Relaxed structures: Nb3Ge

In Nb3Ge, one Ge atom in 8 was replaced by Sc or Ta. All runs used one cell of 32 atoms, in which the atoms and the lattice relaxed.

Sc substituting for Ge in Nb3Ge (Pm-3n), 1 in 8, relaxed in r2SCAN:
{"group": "Im-3", "cell": {"a": 10.334}, "sites": [["Ge", "6b", 0, 0, 0.5], ["Ge", "8c", 0.25, 0.25, 0.25], ["Nb", "24g", 0, 0.1248, 0.2568], ["Nb", "24g", 0, 0.3762, 0.2484], ["Sc", "2a", 0, 0, 0]]}

Sc substituting for Ge in Nb3Ge (Pm-3n), 1 in 8, relaxed in PBEsol:
{"group": "Im-3", "cell": {"a": 10.249}, "sites": [["Ge", "6b", 0, 0, 0.5], ["Ge", "8c", 0.25, 0.25, 0.25], ["Nb", "24g", 0, 0.1252, 0.2564], ["Nb", "24g", 0, 0.3756, 0.2485], ["Sc", "2a", 0, 0, 0]]}

Sc substituting for Ge in Nb3Ge (Pm-3n), 1 in 8, relaxed in r2SCAN+SOC:
{"group": "Im-3", "cell": {"a": 10.335}, "sites": [["Ge", "6b", 0, 0, 0.5], ["Ge", "8c", 0.25, 0.25, 0.25], ["Nb", "24g", 0, 0.1247, 0.2568], ["Nb", "24g", 0, 0.3763, 0.2484], ["Sc", "2a", 0, 0, 0]]}

Sc substituting for Ge in Nb3Ge (Pm-3n), 1 in 8, relaxed in HSE06:
{"group": "Im-3", "cell": {"a": 10.298}, "sites": [["Ge", "6b", 0, 0, 0.5], ["Ge", "8c", 0.25, 0.25, 0.25], ["Nb", "24g", 0, 0.1241, 0.2577], ["Nb", "24g", 0, 0.3763, 0.2483], ["Sc", "2a", 0, 0, 0]]}

Sc substituting for Ge in Nb3Ge (Pm-3n), 1 in 8, relaxed in HISS:
{"group": "Im-3", "cell": {"a": 10.288}, "sites": [["Ge", "6b", 0, 0, 0.5], ["Ge", "8c", 0.25, 0.25, 0.25], ["Nb", "24g", 0, 0.1243, 0.2581], ["Nb", "24g", 0, 0.3762, 0.2481], ["Sc", "2a", 0, 0, 0]]}

Ta substituting for Ge in Nb3Ge (Pm-3n), 1 in 8, relaxed in r2SCAN:
{"group": "Im-3", "cell": {"a": 10.32}, "sites": [["Ge", "6b", 0, 0, 0.5], ["Ge", "8c", 0.25, 0.25, 0.25], ["Nb", "24g", 0, 0.1243, 0.2531], ["Nb", "24g", 0, 0.3762, 0.248], ["Ta", "2a", 0, 0, 0]]}

Ta substituting for Ge in Nb3Ge (Pm-3n), 1 in 8, relaxed in PBEsol:
{"group": "Im-3", "cell": {"a": 10.235}, "sites": [["Ge", "6b", 0, 0, 0.5], ["Ge", "8c", 0.25, 0.25, 0.25], ["Nb", "24g", 0, 0.1245, 0.2532], ["Nb", "24g", 0, 0.3757, 0.2482], ["Ta", "2a", 0, 0, 0]]}

Ta substituting for Ge in Nb3Ge (Pm-3n), 1 in 8, relaxed in r2SCAN+SOC:
{"group": "Im-3", "cell": {"a": 10.319}, "sites": [["Ge", "6b", 0, 0, 0.5], ["Ge", "8c", 0.25, 0.25, 0.25], ["Nb", "24g", 0, 0.1242, 0.2531], ["Nb", "24g", 0, 0.3763, 0.2479], ["Ta", "2a", 0, 0, 0]]}

Ta substituting for Ge in Nb3Ge (Pm-3n), 1 in 8, relaxed in HSE06:
{"group": "Im-3", "cell": {"a": 10.282}, "sites": [["Ge", "6b", 0, 0, 0.5], ["Ge", "8c", 0.25, 0.25, 0.25], ["Nb", "24g", 0, 0.1239, 0.2536], ["Nb", "24g", 0, 0.3764, 0.2478], ["Ta", "2a", 0, 0, 0]]}

Ta substituting for Ge in Nb3Ge (Pm-3n), 1 in 8, relaxed in HISS:
{"group": "Im-3", "cell": {"a": 10.27}, "sites": [["Ge", "6b", 0, 0, 0.5], ["Ge", "8c", 0.25, 0.25, 0.25], ["Nb", "24g", 0, 0.1241, 0.2536], ["Nb", "24g", 0, 0.3767, 0.2478], ["Ta", "2a", 0, 0, 0]]}
